Relaxed structures: MgZnO2

Biaxial strain was applied to MgZnO2 in the (10-10) plane. Positive strain is tensile. Indices refer to the conventional cell of the ordered crystal (R3m). On the cubic axes of the simpler crystal in which Mg and Zn aren't told apart, (10-10) is of the type {211}. The atoms and the rest of the lattice relaxed, so that the only stress is the imposed one.

MgZnO2 (R3m), -2% biaxial strain in the (10-10) plane, relaxed in PBE (VASP):
{"group": "Cm", "cell": {"a": 5.776, "b": 3.205, "c": 5.585, "beta": 111.54}, "sites": [["Mg", "2a", 0.4964, 0.5, 0.9938], ["O", "2a", 0.1261, 0, 0.3736], ["O", "2a", 0.1291, 0.5, 0.8824], ["Zn", "2a", 0.4984, 0, 0.5002]]}

MgZnO2 (R3m), -1% biaxial strain in the (10-10) plane, relaxed in PBE (VASP):
{"group": "Cm", "cell": {"a": 5.719, "b": 3.238, "c": 5.607, "beta": 110.58}, "sites": [["Mg", "2a", 0.0024, 0, 0.0052], ["O", "2a", 0.3722, 0, 0.1188], ["O", "2a", 0.3751, 0.5, 0.6275], ["Zn", "2a", 0.0003, 0.5, 0.4985]]}

MgZnO2 (R3m), +1% biaxial strain in the (10-10) plane, relaxed in PBE (VASP):
{"group": "Cm", "cell": {"a": 5.61, "b": 3.303, "c": 5.65, "beta": 108.59}, "sites": [["Mg", "2a", 0.4995, 0.5, 0.9966], ["O", "2a", 0.123, 0, 0.3706], ["O", "2a", 0.1255, 0.5, 0.879], ["Zn", "2a", 0.002, 0.5, 0.5037]]}

MgZnO2 (R3m), +2% biaxial strain in the (10-10) plane, relaxed in PBE (VASP):
{"group": "Cm", "cell": {"a": 5.557, "b": 3.336, "c": 5.67, "beta": 107.52}, "sites": [["Mg", "2a", 0.4998, 0.5, 0.0026], ["O", "2a", 0.3756, 0, 0.1219], ["O", "2a", 0.3777, 0.5, 0.6301], ["Zn", "2a", 0.4969, 0, 0.4954]]}

MgZnO2 (R3m), +2% biaxial strain in the (10-10) plane, other dimensions held, relaxed in PBE (VASP):
{"group": "Cm", "cell": {"a": 5.665, "b": 3.336, "c": 5.728, "beta": 109.25}, "sites": [["Mg", "2a", 0.4997, 0.5, 0.0034], ["O", "2a", 0.3747, 0, 0.1212], ["O", "2a", 0.3777, 0.5, 0.629], ["Zn", "2a", 0.4978, 0, 0.4963]]}
